Relaxed structures: BaSrRu2O6

Biaxial strain was applied to BaSrRu2O6 in the (001) plane. Positive strain is tensile. Indices refer to the conventional cell of the ordered crystal (Imm2). The atoms and the rest of the lattice relaxed, so that the only stress is the imposed one.

BaSrRu2O6 (Imm2), spin-polarized, relaxed in PBE (VASP):
{"group": "Imm2", "cell": {"a": 5.663, "b": 7.997, "c": 5.704}, "sites": [["Ba", "2a", 0, 0, 0.9995], ["O", "2a", 0, 0, 0.5345], ["O", "2b", 0, 0.5, 0.4421], ["O", "8e", 0.2421, 0.2752, 0.758], ["Ru", "4d", 0, 0.2501, 0.4987], ["Sr", "2b", 0, 0.5, 0.9943]]}

BaSrRu2O6 (Imm2), +0.8% biaxial strain in the (001) plane, spin-polarized, relaxed in PBE (VASP):
{"group": "Imm2", "cell": {"a": 5.708, "b": 8.061, "c": 5.666}, "sites": [["Ba", "2a", 0, 0, 0.9997], ["O", "2a", 0, 0, 0.4678], ["O", "2b", 0, 0.5, 0.5562], ["O", "8e", 0.2418, 0.2747, 0.2416], ["Ru", "4d", 0, 0.2501, 0.5013], ["Sr", "2b", 0, 0.5, 0.0072]]}

BaSrRu2O6 (Imm2), +1.6% biaxial strain in the (001) plane, spin-polarized, relaxed in PBE (VASP):
{"group": "Imm2", "cell": {"a": 5.753, "b": 8.125, "c": 5.629}, "sites": [["Ba", "2a", 0, 0, 0.9989], ["O", "2a", 0, 0, 0.4699], ["O", "2b", 0, 0.5, 0.5547], ["O", "8e", 0.2415, 0.2742, 0.2413], ["Ru", "4d", 0, 0.2501, 0.5013], ["Sr", "2b", 0, 0.5, 0.0087]]}

BaSrRu2O6 (Imm2), +2.4% biaxial strain in the (001) plane, spin-polarized, relaxed in PBE (VASP):
{"group": "Imm2", "cell": {"a": 5.799, "b": 8.189, "c": 5.593}, "sites": [["Ba", "2a", 0, 0, 0.9983], ["O", "2a", 0, 0, 0.4718], ["O", "2b", 0, 0.5, 0.5533], ["O", "8e", 0.2412, 0.2738, 0.2409], ["Ru", "4d", 0, 0.2502, 0.5014], ["Sr", "2b", 0, 0.5, 0.0103]]}

BaSrRu2O6 (Imm2), +2.4% biaxial strain in the (001) plane, other dimensions held, spin-polarized, relaxed in PBE (VASP):
{"group": "Imm2", "cell": {"a": 5.799, "b": 8.189, "c": 5.704}, "sites": [["Ba", "2a", 0, 0, 0.9993], ["O", "2a", 0, 0, 0.4688], ["O", "2b", 0, 0.5, 0.5553], ["O", "8e", 0.2416, 0.2745, 0.2411], ["Ru", "4d", 0, 0.25, 0.5016], ["Sr", "2b", 0, 0.5, 0.0091]]}
